Relaxed structures: GaAl2N2As

In GaAl2N2As, every As atom was replaced by P or Sb. Each began in the structure of GaAl2N2As, and the atoms and the lattice relaxed within its symmetry.

GaAl2N2As (P21), relaxed in r2SCAN (VASP):
{"group": "P2_1", "cell": {"a": 5.88, "b": 5.479, "c": 5.891, "beta": 119.28}, "sites": [["Al", "2a", 0.0493, 0.9711, 0.8903], ["Al", "2a", 0.2625, 0.0612, 0.4967], ["As", "2a", 0.3238, 0.6214, 0.497], ["Ga", "2a", 0.3394, 0.4733, 0.8867], ["N", "2a", 0.0155, 0.6224, 0.8547], ["N", "2a", 0.3218, 0.1104, 0.8457]]}

GaAl2N2As (P21), relaxed in PBEsol (VASP):
{"group": "P2_1", "cell": {"a": 5.87, "b": 5.467, "c": 5.905, "beta": 119.28}, "sites": [["Al", "2a", 0.0508, 0.9701, 0.8924], ["Al", "2a", 0.2587, 0.0649, 0.497], ["As", "2a", 0.3243, 0.6209, 0.4978], ["Ga", "2a", 0.3403, 0.472, 0.8888], ["N", "2a", 0.0183, 0.6213, 0.856], ["N", "2a", 0.3231, 0.111, 0.8479]]}

GaAl2N2As (P21), relaxed in LDA (Quantum ESPRESSO):
{"group": "P2_1", "cell": {"a": 5.826, "b": 5.431, "c": 5.859, "beta": 119.31}, "sites": [["Al", "2a", 0.0503, 0.9703, 0.892], ["Al", "2a", 0.2594, 0.0638, 0.4971], ["As", "2a", 0.3245, 0.6212, 0.4977], ["Ga", "2a", 0.3404, 0.4722, 0.8882], ["N", "2a", 0.0184, 0.6212, 0.8558], ["N", "2a", 0.3232, 0.1114, 0.8479]]}

GaAl2N2As (P21), relaxed in N12 (VASP):
{"group": "P2_1", "cell": {"a": 5.811, "b": 5.404, "c": 5.845, "beta": 119.09}, "sites": [["Al", "2a", 0.0497, 0.9696, 0.8916], ["Al", "2a", 0.2549, 0.0673, 0.4963], ["As", "2a", 0.3256, 0.6213, 0.4966], ["Ga", "2a", 0.34, 0.4713, 0.8884], ["N", "2a", 0.018, 0.6215, 0.8571], ["N", "2a", 0.3218, 0.109, 0.8479]]}

GaAl2N2P (P21), relaxed in r2SCAN (VASP):
{"group": "P2_1", "cell": {"a": 5.813, "b": 5.433, "c": 5.817, "beta": 119.46}, "sites": [["Al", "2a", 0.1182, 0.5246, 0.9579], ["Al", "2a", 0.4972, 0.9497, 0.2749], ["Ga", "2a", 0.123, 0.0227, 0.6626], ["N", "2a", 0.1491, 0.8764, 0.9885], ["N", "2a", 0.1575, 0.3885, 0.6777], ["P", "2a", 0.4971, 0.378, 0.3246]]}

GaAl2N2P (P21), relaxed in PBEsol (VASP):
{"group": "P2_1", "cell": {"a": 5.811, "b": 5.42, "c": 5.823, "beta": 119.46}, "sites": [["Al", "2a", 0.0432, 0.9746, 0.8832], ["Al", "2a", 0.2727, 0.053, 0.4974], ["Ga", "2a", 0.3381, 0.4766, 0.8786], ["N", "2a", 0.0138, 0.6224, 0.8518], ["N", "2a", 0.3236, 0.1122, 0.8444], ["P", "2a", 0.3248, 0.6211, 0.4977]]}

GaAl2N2P (P21), relaxed in LDA (Quantum ESPRESSO):
{"group": "P2_1", "cell": {"a": 5.768, "b": 5.385, "c": 5.78, "beta": 119.48}, "sites": [["Al", "2a", 0.0429, 0.9746, 0.883], ["Al", "2a", 0.2728, 0.0524, 0.4975], ["Ga", "2a", 0.3384, 0.4766, 0.8783], ["N", "2a", 0.0143, 0.6224, 0.8517], ["N", "2a", 0.3236, 0.1125, 0.8446], ["P", "2a", 0.3251, 0.6215, 0.4978]]}

GaAl2N2P (P21), relaxed in N12 (VASP):
{"group": "P2_1", "cell": {"a": 5.757, "b": 5.354, "c": 5.762, "beta": 119.36}, "sites": [["Al", "2a", 0.0427, 0.9744, 0.8825], ["Al", "2a", 0.2731, 0.0553, 0.497], ["Ga", "2a", 0.3369, 0.4755, 0.8782], ["N", "2a", 0.012, 0.6229, 0.8518], ["N", "2a", 0.3228, 0.11, 0.8436], ["P", "2a", 0.3244, 0.622, 0.4964]]}

GaAl2N2Sb (P21), relaxed in r2SCAN (VASP):
{"group": "P2_1", "cell": {"a": 5.996, "b": 5.576, "c": 6.105, "beta": 118.56}, "sites": [["Al", "2a", 0.0644, 0.9611, 0.9105], ["Al", "2a", 0.2239, 0.0884, 0.4954], ["Ga", "2a", 0.3461, 0.4634, 0.9088], ["N", "2a", 0.0272, 0.6191, 0.8659], ["N", "2a", 0.3202, 0.1074, 0.8541], ["Sb", "2a", 0.3247, 0.6206, 0.4994]]}

GaAl2N2Sb (P21), relaxed in PBEsol (VASP):
{"group": "P2_1", "cell": {"a": 5.963, "b": 5.56, "c": 6.111, "beta": 118.51}, "sites": [["Al", "2a", 0.0662, 0.96, 0.9134], ["Al", "2a", 0.2147, 0.0909, 0.4958], ["Ga", "2a", 0.3472, 0.462, 0.9114], ["N", "2a", 0.0295, 0.6181, 0.8667], ["N", "2a", 0.3217, 0.1081, 0.8563], ["Sb", "2a", 0.3265, 0.621, 0.4998]]}

GaAl2N2Sb (P21), relaxed in LDA (Quantum ESPRESSO):
{"group": "P2_1", "cell": {"a": 5.919, "b": 5.524, "c": 6.058, "beta": 118.59}, "sites": [["Al", "2a", 0.0654, 0.9605, 0.9121], ["Al", "2a", 0.2194, 0.0891, 0.4959], ["Ga", "2a", 0.3467, 0.4625, 0.9098], ["N", "2a", 0.0289, 0.6182, 0.8658], ["N", "2a", 0.322, 0.1085, 0.8558], ["Sb", "2a", 0.3255, 0.6212, 0.4996]]}

GaAl2N2Sb (P21), relaxed in N12 (VASP):
{"group": "P2_1", "cell": {"a": 5.857, "b": 5.462, "c": 6.087, "beta": 117.77}, "sites": [["Al", "2a", 0.0643, 0.9584, 0.9133], ["Al", "2a", 0.1863, 0.0978, 0.4959], ["Ga", "2a", 0.3483, 0.4595, 0.9128], ["N", "2a", 0.0307, 0.6172, 0.8698], ["N", "2a", 0.3224, 0.1048, 0.86], ["Sb", "2a", 0.3285, 0.6223, 0.4982]]}

GaAl2N2Sb (P21), held on the lattice of GaAl2N2As, relaxed in r2SCAN (VASP):
{"group": "P2_1", "cell": {"a": 5.881, "b": 5.479, "c": 5.892, "beta": 119.29}, "sites": [["Al", "2a", 0.0667, 0.9588, 0.9135], ["Al", "2a", 0.223, 0.0914, 0.495], ["Ga", "2a", 0.3462, 0.4601, 0.9123], ["N", "2a", 0.0303, 0.6191, 0.8668], ["N", "2a", 0.3186, 0.1072, 0.8546], ["Sb", "2a", 0.3285, 0.6235, 0.4999]]}

GaAl2N2Sb (P21), held on the lattice of GaAl2N2As, relaxed in PBEsol (VASP):
{"group": "P2_1", "cell": {"a": 5.871, "b": 5.467, "c": 5.904, "beta": 119.28}, "sites": [["Al", "2a", 0.0691, 0.9577, 0.9173], ["Al", "2a", 0.2154, 0.0936, 0.4955], ["Ga", "2a", 0.3476, 0.4589, 0.9148], ["N", "2a", 0.0331, 0.618, 0.8676], ["N", "2a", 0.3198, 0.1078, 0.8568], ["Sb", "2a", 0.3302, 0.6239, 0.4997]]}

GaAl2N2Sb (P21), held on the lattice of GaAl2N2As, relaxed in LDA (Quantum ESPRESSO):
{"group": "P2_1", "cell": {"a": 5.826, "b": 5.431, "c": 5.859, "beta": 119.3}, "sites": [["Al", "2a", 0.068, 0.9584, 0.9155], ["Al", "2a", 0.2197, 0.0919, 0.4955], ["Ga", "2a", 0.347, 0.4595, 0.9133], ["N", "2a", 0.0322, 0.6182, 0.8669], ["N", "2a", 0.3203, 0.1082, 0.8562], ["Sb", "2a", 0.329, 0.6239, 0.4997]]}

GaAl2N2Sb (P21), held on the lattice of GaAl2N2As, relaxed in N12 (VASP):
{"group": "P2_1", "cell": {"a": 5.811, "b": 5.405, "c": 5.845, "beta": 119.1}, "sites": [["Al", "2a", 0.0683, 0.9562, 0.9179], ["Al", "2a", 0.1999, 0.0986, 0.4956], ["Ga", "2a", 0.3481, 0.4561, 0.9178], ["N", "2a", 0.0344, 0.6179, 0.8699], ["N", "2a", 0.319, 0.1053, 0.8596], ["Sb", "2a", 0.3347, 0.6259, 0.4993]]}
